Relaxed structures: KTlAl2F8

In KTlAl2F8, every F atom was replaced by H or Cl. Each began in the structure of KTlAl2F8, and the atoms and the lattice relaxed within its symmetry.

KTlAl2F8 (Cmmm), relaxed in PBEsol (GPAW):
{"group": "Cmmm", "cell": {"a": 7.197, "b": 7.198, "c": 6.262}, "sites": [["Al", "4e", 0.25, 0.25, 0], ["F", "4g", 0.1975, 0, 0], ["F", "4i", 0, 0.303, 0], ["F", "8m", 0.25, 0.25, 0.2856], ["K", "2c", 0, 0.5, 0.5], ["Tl", "2d", 0, 0, 0.5]]}
